Relaxed structures: Pd2Cu3

In Pd2Cu3, every Cu atom was replaced by Zn, Ag or Au. Each began in the structure of Pd2Cu3, and the atoms and the lattice relaxed within its symmetry.

Pd2Au3 (P4/mmm), unstable to distortion according to a learned potential, relaxed in LDA (VASP):
{"group": "P4/mmm", "cell": {"a": 3.248, "c": 14.892}, "sites": [["Au", "1a", 0, 0, 0], ["Au", "1d", 0.5, 0.5, 0.5], ["Au", "2h", 0.5, 0.5, 0.1045], ["Au", "2h", 0.5, 0.5, 0.3024], ["Pd", "2g", 0, 0, 0.2031], ["Pd", "2g", 0, 0, 0.401]]}

Pd2Zn3 (P4/mmm), held on the lattice of Pd2Cu3, relaxed in LDA (VASP):
{"group": "P4/mmm", "cell": {"a": 2.939, "c": 14.239}, "sites": [["Pd", "2g", 0, 0, 0.1975], ["Pd", "2g", 0, 0, 0.3996], ["Zn", "1a", 0, 0, 0], ["Zn", "1d", 0.5, 0.5, 0.5], ["Zn", "2h", 0.5, 0.5, 0.0968], ["Zn", "2h", 0.5, 0.5, 0.2982]]}
